Relaxed structures: TaNbC2

The amount of P in TaNbC2 was varied, by putting it in place of one C atom in cells of 36, 16 and 8 atoms. In each cell the atoms and the lattice relaxed.

TaNbC2 (P-6m2), relaxed in PBE (VASP):
{"group": "P-6m2", "cell": {"a": 3.112, "c": 5.358}, "sites": [["C", "2g", 0, 0, 0.2495], ["Nb", "1f", "2/3", "1/3", 0.5], ["Ta", "1c", "1/3", "2/3", 0]]}

P substituting for C in TaNbC2 (P-6m2), 5.56% P, relaxed in PBE (VASP):
{"group": "R3m", "cell": {"a": 9.409, "c": 16.207}, "sites": [["C", "3a", 0, 0, 0.2487], ["C", "3a", 0, 0, 0.417], ["C", "3a", 0, 0, 0.5831], ["C", "3a", 0, 0, 0.7498], ["C", "3a", 0, 0, 0.9172], ["C", "18c", 0.0001, 0.3354, 0.0837], ["C", "18c", 0.0036, 0.3366, 0.2499], ["Nb", "9b", 0.0963, 0.5482, 0.6617], ["Nb", "9b", 0.1106, 0.2213, 0.3333], ["Nb", "9b", 0.1111, 0.2221, 0.6658], ["P", "3a", 0, 0, 0.0823], ["Ta", "9b", 0.2152, 0.4304, 0.8386], ["Ta", "9b", 0.2208, 0.1104, 0.8333], ["Ta", "9b", 0.2218, 0.1109, 0.5006]]}

P substituting for C in TaNbC2 (P-6m2), 12.5% P, relaxed in PBE (VASP):
16
Lattice="-1.572 -2.7314 -5.4838 1.5795 2.7271 -5.4838 6.3365 -0.0193 -0.0043" pbc="T T T"
C 3.178 -0.017 -9.591
P 6.337 -0.02 -9.608
Ta 4.636 0.963 -8.19
Ta 1.67 0.969 -8.095
C 0.026 -0.015 -6.901
C 3.159 -0.034 -6.856
Nb 4.778 -0.828 -5.624
Nb 6.257 1.734 -5.624
Nb 1.582 -0.913 -5.467
Nb 3.279 1.746 -5.512
C 3.176 -0.012 -4.107
C 6.333 -0.017 -4.11
Ta 4.759 0.891 -2.77
Ta 1.568 0.801 -2.611
C 3.181 0.013 -1.372
C 6.321 -0.01 -1.341

P substituting for C in TaNbC2 (P-6m2), 25% P, relaxed in PBE (VASP):
8
Lattice="1.5749 2.7277 0 -3.1497 0 0 0 0 11.5738" pbc="T T T"
P 0 0 1.446
Ta -1.575 0.909 3.327
C 0 0 4.529
Nb 0 1.818 5.898
C 0 0 7.242
Ta -1.575 0.909 8.577
C 0 0 9.929
Nb 0 1.818 11.134
